Relaxed structures: RuNbO4

Films of RuNbO4 with (100) faces were cut to different thicknesses. Each has the bulk's composition, and bare surfaces. The in-plane lattice was held at the bulk's, and all atoms relaxed.

RuNbO4 (P-421m), relaxed in PBEsol (our DFT code):
{"group": "P-42_1m", "cell": {"a": 4.786, "c": 5.728}, "sites": [["Nb", "2c", 0, 0.5, 0.6441], ["O", "4e", 0.2005, 0.7005, 0.3728], ["O", "4e", 0.216, 0.716, 0.8712], ["Ru", "2c", 0, 0.5, 0.1063]]}

RuNbO4 (P-421m), relaxed in SG4 (VASP):
{"group": "P-42_1m", "cell": {"a": 4.786, "c": 5.722}, "sites": [["Nb", "2c", 0, 0.5, 0.6439], ["O", "4e", 0.201, 0.701, 0.3733], ["O", "4e", 0.2159, 0.7159, 0.8708], ["Ru", "2c", 0, 0.5, 0.1067]]}

RuNbO4 (P-421m), relaxed in r2SCAN+D3(BJ) (our DFT code):
{"group": "P-42_1m", "cell": {"a": 4.781, "c": 5.777}, "sites": [["Nb", "2c", 0, 0.5, 0.6443], ["O", "4e", 0.2012, 0.7012, 0.3751], ["O", "4e", 0.2145, 0.7145, 0.8706], ["Ru", "2c", 0, 0.5, 0.1079]]}

RuNbO4 (P-421m), relaxed in HSE06 (our DFT code):
{"group": "P-42_1m", "cell": {"a": 4.758, "c": 5.785}, "sites": [["Nb", "2c", 0, 0.5, 0.6445], ["O", "4e", 0.2018, 0.7018, 0.3774], ["O", "4e", 0.2129, 0.7129, 0.8703], ["Ru", "2c", 0, 0.5, 0.1101]]}

The (100) surface of RuNbO4 (P-421m), 4.8 Å film, relaxed in r2SCAN (our DFT code):
12
Lattice="4.7898 0 0 0 5.7901 0 0 0 17.4605" pbc="T T F"
O 2.951 3.631 6.414
O 3.397 0.732 6.51
Nb 2.703 2.112 7.458
Ru 2.496 5.081 7.686
O 1.36 0.741 8.345
O 1.463 3.547 8.55
O 3.858 2.243 8.91
O 3.755 5.049 9.116
Ru 0.101 0.709 9.774
Nb 0.308 3.678 10.003
O 0.556 2.159 11.047
O 1.002 5.058 10.95

The (100) surface of RuNbO4 (P-421m), 4.8 Å film, relaxed in PBEsol (our DFT code):
12
Lattice="4.7863 0 0 0 5.7278 0 0 0 17.4605" pbc="T T F"
O 2.902 3.59 6.399
O 3.436 0.693 6.517
Nb 2.696 2.061 7.461
Ru 2.5 5.019 7.683
O 1.364 0.721 8.356
O 1.461 3.518 8.55
O 3.854 2.21 8.91
O 3.757 5.007 9.105
Ru 0.107 0.708 9.778
Nb 0.302 3.666 9.999
O 1.043 5.035 10.944
O 0.509 2.138 11.061

The (100) surface of RuNbO4 (P-421m), 4.8 Å film, relaxed in SG4 (VASP):
12
Lattice="4.7862 0 0 0 5.7216 0 0 0 17.4605" pbc="T T F"
O 2.901 3.581 6.395
O 3.438 0.695 6.511
Nb 2.696 2.059 7.464
Ru 2.499 5.015 7.679
O 1.365 0.724 8.359
O 1.459 3.511 8.548
O 3.852 2.211 8.912
O 3.759 4.998 9.102
Ru 0.106 0.707 9.782
Nb 0.303 3.663 9.996
O 1.045 5.026 10.949
O 0.508 2.14 11.065

The (100) surface of RuNbO4 (P-421m), 4.8 Å film, relaxed in r2SCAN+D3(BJ) (our DFT code):
12
Lattice="4.7805 0 0 0 5.7769 0 0 0 17.4605" pbc="T T F"
O 2.95 3.622 6.412
O 3.408 0.728 6.516
Nb 2.697 2.104 7.458
Ru 2.49 5.07 7.683
O 1.35 0.738 8.341
O 1.447 3.539 8.539
O 3.837 2.238 8.922
O 3.74 5.039 9.12
Ru 0.1 0.707 9.777
Nb 0.307 3.673 10.002
O 1.017 5.049 10.944
O 0.559 2.155 11.049

The (100) surface of RuNbO4 (P-421m), 4.8 Å film, relaxed in HSE06 (our DFT code):
12
Lattice="4.7584 0 0 0 5.7863 0 0 0 17.4605" pbc="T T F"
O 2.83 3.623 6.394
O 3.274 0.737 6.466
Nb 2.692 2.12 7.449
Ru 2.501 5.063 7.701
O 1.402 0.737 8.371
O 1.576 3.525 8.67
O 3.955 2.261 8.79
O 3.782 5.049 9.09
Ru 0.122 0.723 9.759
Nb 0.313 3.666 10.011
O 0.895 5.049 10.995
O 0.451 2.163 11.066

The (100) surface of RuNbO4 (P-421m), 7.2 Å film, relaxed in r2SCAN (our DFT code):
18
Lattice="4.7898 0 0 0 5.7901 0 0 0 19.8536" pbc="T T F"
O 3.05 0.768 6.505
O 2.865 3.608 6.463
Nb 2.559 2.155 7.587
Ru 2.258 5.075 7.64
O 1.211 0.753 8.353
O 1.176 3.491 8.403
O 3.776 2.192 9.044
O 3.581 5.069 8.999
Ru 0 0.666 9.927
Nb 0 3.843 9.927
O 1.014 2.192 10.81
O 1.209 5.069 10.854
O 3.579 0.753 11.501
O 3.613 3.491 11.451
Ru 2.532 5.075 12.214
Nb 2.231 2.155 12.267
O 1.739 0.768 13.348
O 1.925 3.608 13.39

The (100) surface of RuNbO4 (P-421m), 7.2 Å film, relaxed in PBEsol (our DFT code):
18
Lattice="4.7863 0 0 0 5.7278 0 0 0 19.8536" pbc="T T F"
O 2.846 3.576 6.449
O 3.014 0.74 6.48
Nb 2.545 2.128 7.593
Ru 2.266 5.019 7.648
O 1.209 0.748 8.368
O 1.175 3.464 8.386
O 3.778 2.167 9.039
O 3.576 5.021 8.999
Ru 0 0.66 9.927
Nb 0 3.796 9.927
O 1.008 2.167 10.815
O 1.21 5.021 10.855
O 3.577 0.748 11.485
O 3.611 3.464 11.467
Ru 2.521 5.019 12.206
Nb 2.241 2.128 12.261
O 1.772 0.74 13.374
O 1.94 3.576 13.405

The (100) surface of RuNbO4 (P-421m), 7.2 Å film, relaxed in SG4 (VASP):
18
Lattice="4.7862 0 0 0 5.7216 0 0 0 19.8536" pbc="T T F"
O 2.841 3.569 6.442
O 3.013 0.744 6.475
Nb 2.543 2.127 7.594
Ru 2.263 5.012 7.643
O 1.209 0.749 8.368
O 1.173 3.457 8.389
O 3.776 2.167 9.037
O 3.578 5.014 8.996
Ru 0 0.662 9.927
Nb 0 3.792 9.927
O 1.01 2.167 10.816
O 1.208 5.014 10.857
O 3.577 0.749 11.485
O 3.614 3.457 11.465
Ru 2.523 5.012 12.21
Nb 2.243 2.127 12.26
O 1.773 0.744 13.379
O 1.946 3.569 13.412

The (100) surface of RuNbO4 (P-421m), 7.2 Å film, relaxed in r2SCAN+D3(BJ) (our DFT code):
18
Lattice="4.7805 0 0 0 5.7769 0 0 0 19.8536" pbc="T T F"
O 3.058 0.765 6.51
O 2.863 3.6 6.463
Nb 2.552 2.149 7.589
Ru 2.253 5.063 7.639
O 1.2 0.751 8.345
O 1.164 3.484 8.394
O 3.565 5.058 9.007
O 3.76 2.188 9.053
Ru 0 0.664 9.927
Nb 0 3.834 9.927
O 1.021 2.188 10.8
O 1.216 5.058 10.847
O 3.58 0.751 11.508
O 3.617 3.484 11.459
Ru 2.527 5.063 12.215
Nb 2.229 2.149 12.265
O 1.723 0.765 13.344
O 1.918 3.6 13.391

The (100) surface of RuNbO4 (P-421m), 7.2 Å film, relaxed in HSE06 (our DFT code):
18
Lattice="4.7584 0 0 0 5.7863 0 0 0 19.8536" pbc="T T F"
O 3.052 0.787 6.519
O 2.76 3.607 6.458
Nb 2.544 2.147 7.591
Ru 2.258 5.072 7.637
O 1.222 0.739 8.334
O 1.204 3.492 8.455
O 3.771 2.195 9.021
O 3.579 5.058 8.984
Ru 0 0.661 9.927
Nb 0 3.843 9.927
O 0.988 2.195 10.833
O 1.18 5.058 10.869
O 3.554 3.492 11.399
O 3.536 0.739 11.519
Ru 2.5 5.072 12.216
Nb 2.215 2.147 12.263
O 1.707 0.787 13.335
O 1.999 3.607 13.396

The (100) surface of RuNbO4 (P-421m), 9.6 Å film, relaxed in r2SCAN (our DFT code):
24
Lattice="4.7898 0 0 0 5.7901 0 0 0 22.2467" pbc="T T F"
O 2.93 3.636 6.415
O 3.177 0.793 6.493
Nb 2.653 2.183 7.561
Ru 2.42 5.084 7.639
O 1.346 0.746 8.322
O 1.293 3.545 8.417
O 3.874 2.192 9.003
O 3.738 5.052 8.954
Ru 0.106 0.634 9.838
Nb 0.131 3.781 9.993
O 1.076 2.18 10.829
O 1.202 5.05 10.893
O 3.597 0.74 11.354
O 3.471 3.611 11.417
Nb 2.526 2.009 12.253
Ru 2.501 5.156 12.409
O 1.48 3.598 13.244
O 1.343 0.738 13.293
O 3.688 2.245 13.829
O 3.741 5.044 13.925
Ru 0.025 0.706 14.608
Nb 0.258 3.607 14.685
O 0.535 2.154 15.832
O 0.782 4.997 15.753

The (100) surface of RuNbO4 (P-421m), 9.6 Å film, relaxed in PBEsol (our DFT code):
24
Lattice="4.7863 0 0 0 5.7278 0 0 0 22.2467" pbc="T T F"
O 2.937 3.592 6.416
O 3.119 0.76 6.457
Nb 2.647 2.148 7.576
Ru 2.422 5.027 7.648
O 1.349 0.741 8.36
O 1.304 3.51 8.406
O 3.743 5.001 8.946
O 3.892 2.156 9.003
Ru 0.109 0.623 9.856
Nb 0.127 3.736 9.987
O 1.079 2.145 10.836
O 1.202 5.001 10.906
O 3.595 0.726 11.34
O 3.472 3.582 11.411
Nb 2.52 1.992 12.26
Ru 2.502 5.105 12.39
O 1.499 3.572 13.244
O 1.35 0.727 13.301
O 3.697 2.218 13.84
O 3.742 4.986 13.887
Ru 0.029 0.701 14.599
Nb 0.254 3.58 14.671
O 0.544 2.136 15.831
O 0.726 4.968 15.79

The (100) surface of RuNbO4 (P-421m), 9.6 Å film, relaxed in SG4 (VASP):
24
Lattice="4.7862 0 0 0 5.7216 0 0 0 22.2467" pbc="T T F"
O 3.114 0.765 6.449
O 2.933 3.586 6.408
Nb 2.646 2.149 7.575
Ru 2.421 5.022 7.641
O 1.352 0.744 8.36
O 1.305 3.503 8.409
O 3.746 4.993 8.942
O 3.892 2.157 8.999
Ru 0.111 0.625 9.856
Nb 0.127 3.732 9.985
O 1.081 2.146 10.839
O 1.202 4.995 10.907
O 3.595 0.727 11.34
O 3.475 3.575 11.408
Nb 2.52 1.989 12.262
Ru 2.504 5.097 12.391
O 1.499 3.564 13.248
O 1.353 0.728 13.305
O 3.698 2.218 13.838
O 3.745 4.977 13.887
Ru 0.028 0.7 14.606
Nb 0.253 3.573 14.672
O 0.54 2.136 15.839
O 0.721 4.957 15.798

The (100) surface of RuNbO4 (P-421m), 9.6 Å film, relaxed in r2SCAN+D3(BJ) (our DFT code):
24
Lattice="4.7805 0 0 0 5.7769 0 0 0 22.2467" pbc="T T F"
O 2.93 3.628 6.417
O 3.183 0.791 6.5
Nb 2.647 2.177 7.567
Ru 2.414 5.071 7.64
O 1.336 0.744 8.317
O 1.281 3.535 8.411
O 3.858 2.187 9.015
O 3.723 5.041 8.962
Ru 0.106 0.632 9.84
Nb 0.131 3.773 9.994
O 1.082 2.174 10.824
O 1.211 5.039 10.885
O 3.601 0.738 11.362
O 3.472 3.603 11.423
Nb 2.521 2.004 12.252
Ru 2.496 5.144 12.407
O 1.468 3.59 13.231
O 1.333 0.736 13.285
O 3.672 2.242 13.836
O 3.726 5.033 13.929
Ru 0.024 0.706 14.607
Nb 0.257 3.6 14.68
O 0.793 4.986 15.747
O 0.54 2.149 15.829

The (100) surface of RuNbO4 (P-421m), 9.6 Å film, relaxed in HSE06 (our DFT code):
24
Lattice="4.7584 0 0 0 5.7863 0 0 0 22.2467" pbc="T T F"
O 2.82 3.668 6.416
O 3.207 0.82 6.533
Nb 2.623 2.182 7.568
Ru 2.437 5.078 7.647
O 1.335 0.715 8.237
O 1.302 3.554 8.446
O 3.845 2.198 8.976
O 3.714 5.036 8.954
Ru 0.104 0.631 9.822
Nb 0.143 3.779 10.022
O 1.072 2.191 10.83
O 1.191 5.034 10.887
O 3.571 0.752 11.36
O 3.451 3.595 11.417
Nb 2.522 2.007 12.225
Ru 2.483 5.156 12.425
O 1.335 0.75 13.293
O 1.465 3.588 13.271
O 3.681 2.233 13.801
O 3.714 5.072 14.009
Ru 0.058 0.709 14.599
Nb 0.244 3.604 14.679
O 0.827 4.966 15.714
O 0.441 2.118 15.831
